Relaxed structures: LuFeSi

The crystal structure of LuFeSi was changed from Pnma to P-62m, I4/mmm, P4/nmm or Cmcm. The composition was held, and the atoms and the lattice relaxed within each structure's symmetry.

LuFeSi (Pnma), relaxed in PBEsol (our DFT code):
{"group": "Pnma", "cell": {"a": 6.661, "b": 4.1, "c": 6.703}, "sites": [["Fe", "4c", 0.1525, 0.75, 0.564], ["Lu", "4c", 0.0151, 0.25, 0.8104], ["Si", "4c", 0.1955, 0.25, 0.3939]]}

LuFeSi (Pnma), relaxed in mBEEF (VASP):
{"group": "Pnma", "cell": {"a": 6.635, "b": 4.07, "c": 6.918}, "sites": [["Fe", "4c", 0.1516, 0.75, 0.5616], ["Lu", "4c", 0.0072, 0.25, 0.8116], ["Si", "4c", 0.1965, 0.25, 0.3973]]}

LuFeSi (P-62m), spin-polarized, relaxed in r2SCAN (our DFT code) (doubtful):
{"group": "P-62m", "cell": {"a": 6.659, "c": 4.002}, "sites": [["Fe", "3g", 0, 0.7759, 0.5], ["Lu", "3f", 0, 0.4181, 0], ["Si", "1a", 0, 0, 0], ["Si", "2d", "1/3", "2/3", 0.5]]}

LuFeSi (I4/mmm), spin-polarized, relaxed in r2SCAN (our DFT code) (doubtful):
{"group": "I4/mmm", "cell": {"a": 3.836, "c": 13.915}, "sites": [["Fe", "4c", 0, 0.5, 0], ["Lu", "4e", 0, 0, 0.1685], ["Si", "4e", 0, 0, 0.3886]]}

LuFeSi (I4/mmm), spin-polarized, relaxed in HSE06 (our DFT code) (doubtful):
{"group": "I4/mmm", "cell": {"a": 3.873, "c": 14.294}, "sites": [["Fe", "4c", 0, 0.5, 0], ["Lu", "4e", 0, 0, 0.1715], ["Si", "4e", 0, 0, 0.3855]]}

LuFeSi (P4/nmm), relaxed in mBEEF (VASP):
{"group": "P4/nmm", "origin": 2, "cell": {"a": 3.951, "c": 6.208}, "sites": [["Fe", "2a", 0.25, 0.75, 0], ["Lu", "2c", 0.25, 0.25, 0.6786], ["Si", "2c", 0.25, 0.25, 0.1851]]}

LuFeSi (P4/nmm), relaxed in HSE06 (our DFT code):
{"group": "P4/nmm", "origin": 2, "cell": {"a": 4.01, "c": 6.19}, "sites": [["Fe", "2a", 0.25, 0.75, 0], ["Lu", "2c", 0.25, 0.25, 0.6889], ["Si", "2c", 0.25, 0.25, 0.1799]]}

LuFeSi (Cmcm), spin-polarized, relaxed in r2SCAN (our DFT code) (doubtful):
{"group": "Cmcm", "cell": {"a": 3.599, "b": 10.311, "c": 5.368}, "sites": [["Fe", "4a", 0, 0, 0], ["Lu", "4c", 0, 0.3075, 0.25], ["Si", "4c", 0, 0.4088, 0.75]]}

LuFeSi (Cmcm), spin-polarized, relaxed in mBEEF (VASP) (doubtful):
{"group": "Cmcm", "cell": {"a": 3.437, "b": 10.369, "c": 5.403}, "sites": [["Fe", "4a", 0, 0, 0], ["Lu", "4c", 0, 0.3088, 0.25], ["Si", "4c", 0, 0.4102, 0.75]]}

LuFeSi (Cmcm), spin-polarized, relaxed in HSE06 (our DFT code) (doubtful):
{"group": "Cmcm", "cell": {"a": 3.79, "b": 10.352, "c": 5.371}, "sites": [["Fe", "4a", 0, 0, 0], ["Lu", "4c", 0, 0.3029, 0.25], ["Si", "4c", 0, 0.4099, 0.75]]}
